Relaxed structures: MgAg2SiS4

One point defect at a time was put into MgAg2SiS4: Mg vacancy; Si-on-S antisite; Si interstitial. The perfect cell has 32 atoms. Its lattice was held, and the atoms relaxed.

A neutral Mg vacancy in MgAg2SiS4 (I-4), 32-atom cell, relaxed in PBEsol (VASP):
{"group": "I-4", "cell": {"a": 7.926, "c": 21.438}, "sites": [["Ag", "4e", 0, 0, 0.2494], ["Ag", "4f", 0, 0.5, 0.0099], ["Ag", "8g", 0.2382, 0.7513, 0.1199], ["Mg", "2b", 0, 0, 0.5], ["Mg", "2c", 0, 0.5, 0.25], ["Mg", "2d", 0, 0.5, 0.75], ["S", "8g", 0.0264, 0.748, 0.3191], ["S", "8g", 0.0268, 0.2511, 0.567], ["S", "8g", 0.0298, 0.7464, 0.8186], ["S", "8g", 0.035, 0.2289, 0.0637], ["Si", "8g", 0.2465, 0.2512, 0.1226]]}

A neutral Si-on-S antisite in MgAg2SiS4 (I-4), 32-atom cell, spin-polarized, relaxed in PBEsol (VASP):
32
Lattice="-5.6046 -5.6046 0 5.6046 -5.6046 0 5.6046 0 10.7188" pbc="T T T"
Ag 5.575 -5.59 0.049
Si 2.776 -2.815 0.028
S 1.601 -9.69 1.195
S -1.589 -7.166 1.229
Si 4.171 -7.163 1.248
S 1.556 -4.088 1.243
Ag 0.063 -8.407 2.635
Mg -2.777 -5.58 2.648
Ag 0.06 -2.756 2.749
Mg 2.872 -5.474 2.792
S 1.255 -6.765 4.093
S -1.265 -4.364 4.128
S 4.402 -4.264 4.215
S 1.314 -1.144 4.164
Ag 2.756 -8.371 5.31
Si -0.01 -5.594 5.358
Si 5.632 -5.554 5.389
Ag 2.764 -2.762 5.433
S 4.403 -6.873 6.538
S 1.198 -4.344 6.598
S 6.86 -4.318 6.621
S 4.404 -1.241 6.616
Mg 5.541 -8.427 8.021
Ag 2.723 -5.747 7.965
Ag 8.368 -5.658 8.063
Mg 5.567 -2.838 8.052
S 7.103 -7.259 9.442
S 4.011 -4.144 9.373
S 4.016 -9.645 9.499
S 1.49 -7.221 9.517
Ag 5.605 -5.625 10.649
Si 2.834 -2.856 10.64

A neutral Si interstitial in MgAg2SiS4 (I-4), 32-atom cell, relaxed in PBEsol (VASP):
33
Lattice="-5.6046 -5.6046 0 5.6046 -5.6046 0 5.6046 0 10.7188" pbc="T T T"
Ag -0.166 -5.07 0.066
Si -1.296 -6.99 0.778
S 1.664 -9.712 1.137
S 1.842 -4.164 1.05
S 4.076 -7.159 1.179
Ag 0.183 -2.935 2.375
Ag 0.1 -8.499 2.511
S -2.069 -7.445 2.662
Mg 2.972 -5.561 2.683
Mg -2.837 -5.204 3.054
S 1.329 -6.759 4.011
S 1.07 -1.101 4.043
S 4.319 -4.283 4.246
S -1.07 -4.083 4.206
Si 0.088 -5.536 5.263
Ag 2.743 -8.282 5.41
Si 5.531 -5.567 5.399
Ag 2.56 -2.604 5.395
S 4.471 -1.272 6.38
S 1.354 -4.411 6.565
S 6.872 -4.368 6.569
S 4.421 -6.862 6.677
Ag 8.295 -5.982 7.821
Mg 5.666 -2.729 7.886
Mg 5.71 -8.483 7.951
Ag 2.798 -5.707 8.124
S 4.066 -9.862 9.098
S 3.973 -3.819 9.254
S 1.532 -7.278 9.475
S 7.004 -7.152 9.529
Si 2.988 -8.568 10.408
Ag 5.581 -11.157 10.617
Si 8.395 -8.305 10.63
